Relaxed structures: LaAuZn2

Films of LaAuZn2 with (001) faces were cut to different thicknesses. Each has the bulk's composition, and bare surfaces. Indices refer to the conventional cell of the ordered crystal (Cmcm). The in-plane lattice was held at the bulk's, and all atoms relaxed.

LaAuZn2 (Cmcm), relaxed in PBEsol:
{"group": "Cmcm", "cell": {"a": 4.627, "b": 10.155, "c": 6.76}, "sites": [["Au", "4c", 0, 0.2039, 0.25], ["La", "4c", 0, 0.0929, 0.75], ["Zn", "8f", 0, 0.3774, 0.5617]]}

The (001) surface of LaAuZn2 (Cmcm), 6.8 Å film, relaxed in r2SCAN:
8
Lattice="5.6249 -0.0004 0 -1.9375 4.248 0 0 0 18.9256" pbc="T T F"
Zn 3.804 1.735 6.719
La 1.008 0.46 7.64
Au 1.96 3.46 7.827
Zn 3.541 1.615 9.212
Zn 0.147 2.633 9.714
Au 1.727 0.788 11.099
La 2.68 3.788 11.286
Zn -0.116 2.513 12.207

The (001) surface of LaAuZn2 (Cmcm), 6.8 Å film, relaxed in PBEsol:
8
Lattice="5.5797 0.0022 0 -1.92 4.2096 0 0 0 18.9256" pbc="T T F"
Zn 3.738 1.705 6.72
La 0.983 0.448 7.697
Au 1.929 3.422 7.806
Zn 3.506 1.599 9.212
Zn 0.154 2.613 9.714
Au 1.731 0.789 11.119
La 2.677 3.763 11.228
Zn -0.078 2.507 12.206

The (001) surface of LaAuZn2 (Cmcm), 10.1 Å film, relaxed in r2SCAN:
12
Lattice="5.6249 -0.0004 0 -1.9375 4.248 0 0 0 22.3062" pbc="T T F"
Zn 3.666 1.672 6.619
La 0.897 0.409 7.641
Au 1.828 3.4 7.779
Zn 3.48 1.587 9.117
Zn 0.084 2.604 9.854
Au 1.788 0.816 11.153
La 2.734 3.813 11.153
Zn 0.084 2.604 12.452
Zn 3.48 1.587 13.189
Au 1.828 3.4 14.527
La 0.897 0.409 14.665
Zn 3.666 1.672 15.687

The (001) surface of LaAuZn2 (Cmcm), 10.1 Å film, relaxed in PBEsol:
12
Lattice="5.5797 0.0022 0 -1.92 4.2096 0 0 0 22.3062" pbc="T T F"
Zn 3.611 1.647 6.656
La 0.887 0.405 7.723
Au 1.809 3.368 7.789
Zn 3.458 1.577 9.154
Zn 0.106 2.591 9.863
Au 1.779 0.812 11.153
La 2.724 3.785 11.153
Zn 0.106 2.591 12.443
Zn 3.458 1.577 13.152
Au 1.809 3.368 14.518
La 0.887 0.405 14.583
Zn 3.611 1.647 15.65

The (001) surface of LaAuZn2 (Cmcm), 13.5 Å film, relaxed in r2SCAN:
16
Lattice="5.6249 -0.0004 0 -1.9375 4.248 0 0 0 25.6869" pbc="T T F"
Zn 3.717 1.695 6.599
La 0.944 0.431 7.588
Au 1.873 3.42 7.741
Zn 3.544 1.616 9.104
Zn 0.159 2.638 9.806
Au 1.885 0.86 11.133
La 2.81 3.848 11.148
Zn 0.154 2.636 12.389
Zn 3.533 1.612 13.298
La 0.877 0.4 14.539
Au 1.803 3.388 14.554
Zn 3.529 1.609 15.88
Zn 0.144 2.632 16.583
Au 1.815 0.828 17.946
La 2.743 3.817 18.099
Zn -0.03 2.552 19.088

The (001) surface of LaAuZn2 (Cmcm), 13.5 Å film, relaxed in PBEsol:
16
Lattice="5.5797 0.0022 0 -1.92 4.2096 0 0 0 25.6869" pbc="T T F"
Zn 3.665 1.672 6.668
La 0.935 0.426 7.709
Au 1.854 3.388 7.79
Zn 3.526 1.608 9.166
Zn 0.176 2.623 9.854
Au 1.872 0.854 11.158
La 2.798 3.819 11.174
Zn 0.162 2.616 12.414
Zn 3.498 1.595 13.272
La 0.862 0.393 14.513
Au 1.787 3.358 14.529
Zn 3.484 1.589 15.832
Zn 0.134 2.604 16.52
Au 1.806 0.824 17.897
La 2.725 3.785 17.978
Zn -0.006 2.54 19.019
